Relaxed structures: NaInSe2

In NaInSe2, one In atom in 7 was replaced by Si, Hg or Pb. All runs used one cell of 28 atoms, in which the atoms and the lattice relaxed.

NaInSe2 (R-3m), relaxed in r2SCAN (VASP):
{"group": "R-3m", "cell": {"a": 3.996, "c": 20.851}, "sites": [["In", "3a", 0, 0, 0], ["Na", "3b", 0, 0, 0.5], ["Se", "6c", 0, 0, 0.2592]]}

Si substituting for In in NaInSe2 (R-3m), 1 in 7, relaxed in r2SCAN (VASP):
{"group": "R-3", "cell": {"a": 10.478, "c": 20.868}, "sites": [["In", "18f", 0.0504, 0.2402, 0.6664], ["Na", "3b", 0, 0, 0.5], ["Na", "18f", 0.0435, 0.2382, 0.1672], ["Se", "6c", 0, 0, 0.2592], ["Se", "18f", 0.0437, 0.2239, 0.928], ["Se", "18f", 0.0511, 0.2403, 0.408], ["Si", "3a", 0, 0, 0]]}

Si substituting for In in NaInSe2 (R-3m), 1 in 7, relaxed in PBEsol (VASP):
{"group": "R-3", "cell": {"a": 10.406, "c": 20.933}, "sites": [["In", "18f", 0.0509, 0.2403, 0.6663], ["Na", "3b", 0, 0, 0.5], ["Na", "18f", 0.0433, 0.2388, 0.1678], ["Se", "6c", 0, 0, 0.2593], ["Se", "18f", 0.0425, 0.2195, 0.929], ["Se", "18f", 0.0517, 0.241, 0.4078], ["Si", "3a", 0, 0, 0]]}

Hg substituting for In in NaInSe2 (R-3m), 1 in 7, spin-polarized, relaxed in r2SCAN (VASP):
{"group": "R-3", "cell": {"a": 10.588, "c": 20.851}, "sites": [["Hg", "3a", 0, 0, 0], ["In", "18f", 0.0467, 0.8088, 0.6665], ["Na", "3b", 0, 0, 0.5], ["Na", "18f", 0.0511, 0.8137, 0.1649], ["Se", "6c", 0, 0, 0.2592], ["Se", "18f", 0.0476, 0.81, 0.4077], ["Se", "18f", 0.0501, 0.8054, 0.9254]]}

Hg substituting for In in NaInSe2 (R-3m), 1 in 7, spin-polarized, relaxed in PBEsol (VASP):
{"group": "R-3", "cell": {"a": 10.512, "c": 20.918}, "sites": [["Hg", "3a", 0, 0, 0], ["In", "18f", 0.047, 0.8089, 0.6664], ["Na", "3b", 0, 0, 0.5], ["Na", "18f", 0.0494, 0.8127, 0.1652], ["Se", "6c", 0, 0, 0.2598], ["Se", "18f", 0.0479, 0.81, 0.4074], ["Se", "18f", 0.0497, 0.8058, 0.926]]}

Pb substituting for In in NaInSe2 (R-3m), 1 in 7, spin-polarized, relaxed in r2SCAN (VASP):
{"group": "R-3", "cell": {"a": 10.646, "c": 20.904}, "sites": [["In", "18f", 0.0452, 0.2359, 0.6668], ["Na", "3b", 0, 0, 0.5], ["Na", "18f", 0.0525, 0.2378, 0.1652], ["Pb", "3a", 0, 0, 0], ["Se", "6c", 0, 0, 0.2593], ["Se", "18f", 0.0455, 0.2368, 0.407], ["Se", "18f", 0.051, 0.2508, 0.9237]]}

Pb substituting for In in NaInSe2 (R-3m), 1 in 7, spin-polarized, relaxed in PBEsol (VASP):
{"group": "R-3", "cell": {"a": 10.573, "c": 20.952}, "sites": [["In", "18f", 0.0451, 0.8092, 0.6665], ["Na", "3b", 0, 0, 0.5], ["Na", "18f", 0.0529, 0.8157, 0.1652], ["Pb", "3a", 0, 0, 0], ["Se", "6c", 0, 0, 0.2599], ["Se", "18f", 0.0457, 0.8086, 0.4068], ["Se", "18f", 0.0512, 0.8002, 0.9241]]}
